Relaxed structures: SnSiC2

Biaxial strain was applied to SnSiC2 in the (110) plane. Positive strain is tensile. Indices refer to the conventional cell of the ordered crystal (P-4m2). The atoms and the rest of the lattice relaxed, so that the only stress is the imposed one.

SnSiC2 (P-4m2), -3% biaxial strain in the (110) plane, relaxed in PBEsol (VASP):
{"group": "C222", "cell": {"a": 4.533, "b": 4.785, "c": 4.577}, "sites": [["C", "4k", 0.25, 0.25, 0.7907], ["Si", "2a", 0, 0, 0], ["Sn", "2c", 0, 0.5, 0.5]]}

SnSiC2 (P-4m2), -1.5% biaxial strain in the (110) plane, relaxed in PBEsol (VASP):
{"group": "C222", "cell": {"a": 4.603, "b": 4.73, "c": 4.648}, "sites": [["C", "4k", 0.25, 0.25, 0.7901], ["Si", "2a", 0, 0, 0], ["Sn", "2c", 0, 0.5, 0.5]]}

SnSiC2 (P-4m2), +1.5% biaxial strain in the (110) plane, relaxed in PBEsol (VASP):
{"group": "C222", "cell": {"a": 4.614, "b": 4.743, "c": 4.79}, "sites": [["C", "4k", 0.25, 0.25, 0.211], ["Si", "2a", 0, 0, 0], ["Sn", "2c", 0, 0.5, 0.5]]}

SnSiC2 (P-4m2), +3% biaxial strain in the (110) plane, relaxed in PBEsol (VASP):
{"group": "C222", "cell": {"a": 4.553, "b": 4.813, "c": 4.861}, "sites": [["C", "4k", 0.25, 0.25, 0.2115], ["Si", "2a", 0, 0, 0], ["Sn", "2c", 0, 0.5, 0.5]]}

SnSiC2 (P-4m2), +3% biaxial strain in the (110) plane, other dimensions held, relaxed in PBEsol (VASP):
{"group": "C222", "cell": {"a": 4.673, "b": 4.813, "c": 4.861}, "sites": [["C", "4k", 0.25, 0.25, 0.2115], ["Si", "2a", 0, 0, 0], ["Sn", "2c", 0, 0.5, 0.5]]}
